Relaxed structures: MgSc2N2F2

In MgSc2N2F2, a fraction x of the Mg atoms was replaced by Zn. Every composition used one cell of 14 atoms with 2 of these sites, and the atoms and the lattice relaxed.

MgSc2N2F2 (F-43m), relaxed in PBE (VASP):
{"group": "F-43m", "cell": {"a": 9.106}, "sites": [["F", "16e", 0.1208, 0.1208, 0.3792], ["Mg", "4a", 0, 0, 0], ["Mg", "4c", 0.25, 0.25, 0.25], ["N", "16e", 0.1365, 0.1365, 0.8635], ["Sc", "16e", 0.137, 0.137, 0.637]]}
